Relaxed structures: In4PAs2Sb

One point defect at a time was put into In4PAs2Sb: In vacancy (next to 2 As and 2 P); Sb-on-In antisite (next to 2 As and 2 Sb); Sb-on-P antisite. The perfect cell has 32 atoms. Its lattice was held, and the atoms relaxed.

A neutral In vacancy (next to 2 As and 2 P) in In4PAs2Sb (Amm2), 32-atom cell, relaxed in PBE:
{"group": "Imm2", "cell": {"a": 8.854, "b": 17.651, "c": 12.482}, "sites": [["As", "4c", 0.2248, 0.5, 0.6148], ["As", "4c", 0.248, 0, 0.6289], ["As", "8e", 0.2438, 0.2522, 0.625], ["In", "2a", 0, 0, 0.0311], ["In", "2a", 0, 0, 0.4961], ["In", "2b", 0, 0.5, 0.0115], ["In", "4d", 0, 0.2474, 0.0137], ["In", "4d", 0, 0.2526, 0.4852], ["In", "8e", 0.2242, 0.3723, 0.251], ["In", "8e", 0.2305, 0.1188, 0.2442], ["P", "4d", 0, 0.1235, 0.3757], ["P", "4d", 0, 0.3788, 0.3803], ["Sb", "4d", 0, 0.1201, 0.8729], ["Sb", "4d", 0, 0.3734, 0.8716]]}

A neutral Sb-on-In antisite (next to 2 As and 2 Sb) in In4PAs2Sb (Amm2), 32-atom cell, relaxed in PBE:
{"group": "Imm2", "cell": {"a": 8.854, "b": 17.651, "c": 12.482}, "sites": [["As", "4c", 0.237, 0, 0.6269], ["As", "4c", 0.2474, 0.5, 0.6241], ["As", "8e", 0.2455, 0.2509, 0.6261], ["In", "2a", 0, 0, 0.0102], ["In", "2a", 0, 0, 0.4881], ["In", "2b", 0, 0.5, 0.4925], ["In", "4d", 0, 0.2485, 0.0148], ["In", "4d", 0, 0.2511, 0.493], ["In", "8e", 0.2318, 0.1235, 0.247], ["In", "8e", 0.2354, 0.3732, 0.2486], ["P", "4d", 0, 0.1258, 0.3751], ["P", "4d", 0, 0.3754, 0.3736], ["Sb", "2b", 0, 0.5, 0.0136], ["Sb", "4d", 0, 0.1254, 0.8738], ["Sb", "4d", 0, 0.3726, 0.8731]]}

A neutral Sb-on-P antisite in In4PAs2Sb (Amm2), 32-atom cell, relaxed in PBE:
{"group": "Imm2", "cell": {"a": 8.854, "b": 17.651, "c": 12.482}, "sites": [["As", "8e", 0.2454, 0.3735, 0.6209], ["As", "8e", 0.2481, 0.3733, 0.1291], ["In", "4c", 0.236, 0.5, 0.2486], ["In", "4c", 0.2486, 0.5, 0.7379], ["In", "4d", 0, 0.1248, 0.0093], ["In", "4d", 0, 0.1332, 0.5058], ["In", "4d", 0, 0.3743, 0.0101], ["In", "4d", 0, 0.3746, 0.4901], ["In", "8e", 0.2351, 0.2482, 0.25], ["P", "2b", 0, 0.5, 0.3738], ["P", "4d", 0, 0.2501, 0.3753], ["Sb", "2a", 0, 0, 0.376], ["Sb", "2a", 0, 0, 0.8734], ["Sb", "2b", 0, 0.5, 0.8749], ["Sb", "4d", 0, 0.2501, 0.8737]]}
